YbCdAg4 (F-43m)

This crystal was derived from YbPdCu4 (F-43m) by replacing Cu by Ag, then replacing Pd by Cd.

Method
The geometry is from r2SCAN (our DFT code, 500 eV cutoff) under symmetry constraints. Values from the hybrid HSE06 (our DFT code), PBEsol (our DFT code) and the machine-learned potential PET-OMat-S follow a separate relaxation.

Computing times, on virtual CPUs of a shared Intel Xeon server
Method | k-points | One run
r2SCAN (our DFT code) | 9×9×9 | 2 min on 4 CPUs
PBEsol (our DFT code) | 9×9×9 | 2.5 min on 1 CPU
MS0 (VASP) | 9×9×9 | not given
r2SCAN+rVV10 (our DFT code) | 9×9×9 | 1.8 min on 6 CPUs
HSE06 (our DFT code) | 7×7×7 | 2.7 min on 16 CPUs
HISS (our DFT code) | 7×7×7 | 4.4 min on 16 CPUs
PET-OMat-S | n/a | under 1 s on 1 CPU
One run is the wall time to compute the 6-atom cell from scratch, at fixed geometry with those k-points, plus any analysis of its bands, orbitals and charges, which differs between methods.

HSE06 tends to make a metal's bands too wide and its moments too large, so a GGA is often nearer to measurement. The density of states is a broadened average over interpolated bands, and can be 20% or more from the value at the Fermi level itself. A review of the runs doubts the density of states from PBEsol (our DFT code), r2SCAN (our DFT code) and r2SCAN+rVV10 (our DFT code), as the average over energy may be centred away from the program's own Fermi level. A review of the runs doubts the density of states from PBEsol (our DFT code), r2SCAN (our DFT code) and r2SCAN+rVV10 (our DFT code), as the k-mesh, or the interpolation on it, may be too coarse.

Structure
Cubic, F-43m (No. 216), with a = 7.838 Å
Ag 16e (0.125, 0.125, 0.625)
Cd 4c (1/4, 1/4, 1/4)
Yb 4a (0, 0, 0)

Stability
At 0 K, r2SCAN finds no imaginary vibration at the zone centre.

Properties
Formation energy (eV/atom): r2SCAN gives −0.208, HSE06 gives −0.186, PBEsol gives −0.211, PET-OMat-S gives −0.194
Volume per atom (Å³): r2SCAN gives 20.06, HSE06 gives 21.05, PBEsol gives 19.41, PET-OMat-S gives 20.18
Bulk modulus (GPa): PBEsol gives 86, PET-OMat-S gives 76
Density of states at E_F (states/eV per atom): r2SCAN gives 1.29, HSE06 gives 0.47, PBEsol gives 1.35
Shear modulus (GPa): PBEsol gives 31, PET-OMat-S gives 29
Debye temperature from elasticity (K): PBEsol gives 217, PET-OMat-S gives 210
Highest phonon at Γ (cm⁻¹): r2SCAN gives 234, PBEsol gives 249, PET-OMat-S gives 238

It has no band gap in r2SCAN, and the states at the Fermi level are mainly Yb f. It has none in HSE06 or HISS either.